Relaxed structures: SiSn

In SiSn, a fraction x of the Si atoms was replaced by Pb. Every composition used one cell of 8 atoms with 4 of these sites, and the atoms and the lattice relaxed.

PbSn (Cm), relaxed in PBEsol (VASP):
{"group": "Cm", "cell": {"a": 15.763, "b": 4.744, "c": 8.266, "beta": 99.81}, "sites": [["Pb", "2a", 0.123, 0, 0.3683], ["Pb", "2a", 0.1869, 0.5, 0.5686], ["Pb", "2a", 0.3737, 0, 0.1224], ["Pb", "2a", 0.379, 0.5, 0.6276], ["Sn", "2a", 0.1245, 0.5, 0.8808], ["Sn", "2a", 0.1856, 0, 0.0564], ["Sn", "2a", 0.4359, 0.5, 0.3105], ["Sn", "2a", 0.4416, 0, 0.8155]]}
